Relaxed structures: Ge5Sn3

A uniaxial stress strained Ge5Sn3 along [0001]. Positive strain is tensile. The atoms and the rest of the lattice relaxed, so that the only stress is the imposed one.

Ge5Sn3 (P3m1), -1.2% uniaxial strain along [0001], relaxed in PBE (GPAW):
{"group": "P3m1", "cell": {"a": 4.319, "c": 13.949}, "sites": [["Ge", "1a", 0, 0, 0.0998], ["Ge", "1a", 0, 0, 0.5873], ["Ge", "1a", 0, 0, 0.922], ["Ge", "1b", "1/3", "2/3", 0.1521], ["Ge", "1b", "1/3", "2/3", 0.3322], ["Sn", "1a", 0, 0, 0.3969], ["Sn", "1c", "2/3", "1/3", 0.6524], ["Sn", "1c", "2/3", "1/3", 0.8573]]}

Ge5Sn3 (P3m1), -2.4% uniaxial strain along [0001], relaxed in PBE (GPAW):
{"group": "P3m1", "cell": {"a": 4.328, "c": 13.78}, "sites": [["Ge", "1a", 0, 0, 0.1002], ["Ge", "1a", 0, 0, 0.588], ["Ge", "1a", 0, 0, 0.9213], ["Ge", "1b", "1/3", "2/3", 0.1516], ["Ge", "1b", "1/3", "2/3", 0.3328], ["Sn", "1a", 0, 0, 0.3965], ["Sn", "1c", "2/3", "1/3", 0.6519], ["Sn", "1c", "2/3", "1/3", 0.8578]]}

Ge5Sn3 (P3m1), -3.6% uniaxial strain along [0001], relaxed in PBE (GPAW):
{"group": "P3m1", "cell": {"a": 4.338, "c": 13.61}, "sites": [["Ge", "1a", 0, 0, 0.1006], ["Ge", "1a", 0, 0, 0.5887], ["Ge", "1a", 0, 0, 0.9205], ["Ge", "1b", "1/3", "2/3", 0.151], ["Ge", "1b", "1/3", "2/3", 0.3335], ["Sn", "1a", 0, 0, 0.3961], ["Sn", "1c", "2/3", "1/3", 0.6514], ["Sn", "1c", "2/3", "1/3", 0.8583]]}

Ge5Sn3 (P3m1), -3.6% uniaxial strain along [0001], other dimensions held, relaxed in PBE (GPAW):
{"group": "P3m1", "cell": {"a": 4.309, "c": 13.61}, "sites": [["Ge", "1a", 0, 0, 0.1005], ["Ge", "1a", 0, 0, 0.5884], ["Ge", "1a", 0, 0, 0.9208], ["Ge", "1b", "1/3", "2/3", 0.1511], ["Ge", "1b", "1/3", "2/3", 0.3332], ["Sn", "1a", 0, 0, 0.3963], ["Sn", "1c", "2/3", "1/3", 0.6517], ["Sn", "1c", "2/3", "1/3", 0.858]]}
